Relaxed structures: Cr3Mo3Si2

Hydrostatic pressure was applied to Cr3Mo3Si2. The atoms and the lattice relaxed at each pressure.

Cr3Mo3Si2 (R-3), relaxed in BLYP (VASP):
{"group": "R-3", "cell": {"a": 6.781, "c": 16.54}, "sites": [["Cr", "18f", 0.0095, 0.2537, 0.3719], ["Mo", "18f", 0.0047, 0.7496, 0.1224], ["Si", "3a", 0, 0, 0], ["Si", "3b", 0, 0, 0.5], ["Si", "6c", 0, 0, 0.2551]]}

Cr3Mo3Si2 (R-3), relaxed in OFR2 (VASP):
{"group": "R-3", "cell": {"a": 6.634, "c": 16.176}, "sites": [["Cr", "18f", 0.0085, 0.755, 0.3724], ["Mo", "18f", 0.0047, 0.2548, 0.1225], ["Si", "3a", 0, 0, 0], ["Si", "3b", 0, 0, 0.5], ["Si", "6c", 0, 0, 0.2555]]}

Cr3Mo3Si2 (R-3), at 2.5 GPa, relaxed in r2SCAN (VASP):
{"group": "R-3", "cell": {"a": 6.639, "c": 16.186}, "sites": [["Cr", "18f", 0.0085, 0.7551, 0.3724], ["Mo", "18f", 0.0046, 0.2548, 0.1225], ["Si", "3a", 0, 0, 0], ["Si", "3b", 0, 0, 0.5], ["Si", "6c", 0, 0, 0.2556]]}

Cr3Mo3Si2 (R-3), at 2.5 GPa, relaxed in PBEsol (Quantum ESPRESSO):
{"group": "R-3", "cell": {"a": 6.606, "c": 16.115}, "sites": [["Cr", "18f", 0.0063, 0.2523, 0.3729], ["Mo", "18f", 0.0045, 0.75, 0.1227], ["Si", "3a", 0, 0, 0], ["Si", "3b", 0, 0, 0.5], ["Si", "6c", 0, 0, 0.2556]]}

Cr3Mo3Si2 (R-3), at 2.5 GPa, relaxed in BLYP (VASP):
{"group": "R-3", "cell": {"a": 6.756, "c": 16.478}, "sites": [["Cr", "18f", 0.0092, 0.7558, 0.3719], ["Mo", "18f", 0.0048, 0.2551, 0.1224], ["Si", "3a", 0, 0, 0], ["Si", "3b", 0, 0, 0.5], ["Si", "6c", 0, 0, 0.2552]]}

Cr3Mo3Si2 (R-3), at 2.5 GPa, relaxed in OFR2 (VASP):
{"group": "R-3", "cell": {"a": 6.614, "c": 16.127}, "sites": [["Cr", "18f", 0.0085, 0.755, 0.3724], ["Mo", "18f", 0.0047, 0.2548, 0.1225], ["Si", "3a", 0, 0, 0], ["Si", "3b", 0, 0, 0.5], ["Si", "6c", 0, 0, 0.2555]]}

Cr3Mo3Si2 (R-3), at 5 GPa, relaxed in r2SCAN (VASP):
{"group": "R-3", "cell": {"a": 6.62, "c": 16.138}, "sites": [["Cr", "18f", 0.0085, 0.7551, 0.3724], ["Mo", "18f", 0.0046, 0.2548, 0.1225], ["Si", "3a", 0, 0, 0], ["Si", "3b", 0, 0, 0.5], ["Si", "6c", 0, 0, 0.2556]]}

Cr3Mo3Si2 (R-3), at 5 GPa, relaxed in PBEsol (Quantum ESPRESSO):
{"group": "R-3", "cell": {"a": 6.586, "c": 16.067}, "sites": [["Cr", "18f", 0.0063, 0.7541, 0.3729], ["Mo", "18f", 0.0045, 0.2546, 0.1226], ["Si", "3a", 0, 0, 0], ["Si", "3b", 0, 0, 0.5], ["Si", "6c", 0, 0, 0.2557]]}

Cr3Mo3Si2 (R-3), at 5 GPa, relaxed in BLYP (VASP):
{"group": "R-3", "cell": {"a": 6.732, "c": 16.419}, "sites": [["Cr", "18f", 0.0092, 0.7558, 0.372], ["Mo", "18f", 0.0048, 0.2552, 0.1224], ["Si", "3a", 0, 0, 0], ["Si", "3b", 0, 0, 0.5], ["Si", "6c", 0, 0, 0.2552]]}

Cr3Mo3Si2 (R-3), at 5 GPa, relaxed in OFR2 (VASP):
{"group": "R-3", "cell": {"a": 6.595, "c": 16.079}, "sites": [["Cr", "18f", 0.0085, 0.7551, 0.3724], ["Mo", "18f", 0.0047, 0.2548, 0.1225], ["Si", "3a", 0, 0, 0], ["Si", "3b", 0, 0, 0.5], ["Si", "6c", 0, 0, 0.2555]]}

Cr3Mo3Si2 (R-3), at 7.5 GPa, relaxed in r2SCAN (VASP):
{"group": "R-3", "cell": {"a": 6.601, "c": 16.092}, "sites": [["Cr", "18f", 0.0085, 0.2533, 0.3724], ["Mo", "18f", 0.0046, 0.7498, 0.1225], ["Si", "3a", 0, 0, 0], ["Si", "3b", 0, 0, 0.5], ["Si", "6c", 0, 0, 0.2557]]}

Cr3Mo3Si2 (R-3), at 7.5 GPa, relaxed in PBEsol (Quantum ESPRESSO):
{"group": "R-3", "cell": {"a": 6.567, "c": 16.021}, "sites": [["Cr", "18f", 0.0063, 0.2522, 0.3729], ["Mo", "18f", 0.0045, 0.7499, 0.1226], ["Si", "3a", 0, 0, 0], ["Si", "3b", 0, 0, 0.5], ["Si", "6c", 0, 0, 0.2557]]}

Cr3Mo3Si2 (R-3), at 7.5 GPa, relaxed in BLYP (VASP):
{"group": "R-3", "cell": {"a": 6.709, "c": 16.363}, "sites": [["Cr", "18f", 0.0091, 0.7558, 0.372], ["Mo", "18f", 0.0048, 0.2552, 0.1223], ["Si", "3a", 0, 0, 0], ["Si", "3b", 0, 0, 0.5], ["Si", "6c", 0, 0, 0.2552]]}

Cr3Mo3Si2 (R-3), at 7.5 GPa, relaxed in OFR2 (VASP):
{"group": "R-3", "cell": {"a": 6.576, "c": 16.033}, "sites": [["Cr", "18f", 0.0084, 0.2533, 0.3724], ["Mo", "18f", 0.0047, 0.7499, 0.1225], ["Si", "3a", 0, 0, 0], ["Si", "3b", 0, 0, 0.5], ["Si", "6c", 0, 0, 0.2556]]}
